Trigonal CuHP2O6 from first principles

CuHP2O6 was modelled from LiHN2O6 (R32; itself made from LiNbO3 by substitution) by replacing N by P, then replacing Li by Cu.

Method
We optimised the atoms and lattice with plane-wave PBEsol in VASP, keeping the symmetry. For comparison we relaxed it with the machine-learned potential MACE-MPA-0.

Computing times, on virtual CPUs of a shared server
Method | k-points | One run
PBEsol (VASP) | 9×9×9 | 3 min on 1 CPU
MACE-MPA-0 | n/a | under 1 s on 1 CPU
One run is the wall time to compute the 10-atom cell from scratch, at fixed geometry with those k-points, plus any analysis of its bands, orbitals and charges, which differs between methods.

A machine-learned potential finds that this structure, once disturbed, distorts and gains at least 591 meV per atom. The density of states is a broadened average over interpolated bands, and can be 20% or more from the value at the Fermi level itself. The orbitals' densities at the program's own Fermi level add up to more than the PBEsol density of states. Two such values in three are over 10% too low, and some by half. The formation energy's elemental references include orthorhombic P.

Structure
The crystal is trigonal (R32). Its primitive cell in JSON:
{"lattice_angstrom": [[2.2925, 1.3236, 4.0351], [-2.2925, 1.3236, 4.0351], [0.0, -2.6472, 4.0351]], "species": ["H", "Cu", "P", "P", "O", "O", "O", "O", "O", "O"], "fractional": [[0.5, 0.5, 0.5], [0.0, 0.0, 0.0], [0.2518, 0.2518, 0.2518], [0.7482, 0.7482, 0.7482], [0.8601, 0.1399, 0.5], [0.1399, 0.5, 0.8601], [0.5942, 0.4058, 0.0], [0.0, 0.5942, 0.4058], [0.4058, 0.0, 0.5942], [0.5, 0.8601, 0.1399]]}

Properties
Formation energy (eV/atom): PBEsol gives −1.118, MACE-MPA-0 gives −1.019
Volume per atom (Å³): PBEsol gives 7.35, MACE-MPA-0 gives 7.97
Density of states at E_F (states/eV per atom): PBEsol gives 0.08

It has no band gap in PBEsol, and the states at the Fermi level are mainly Cu d.

Stability
At 0 K, MACE-MPA-0 finds it unstable, with imaginary vibration at the zone centre (down to 1042i cm⁻¹).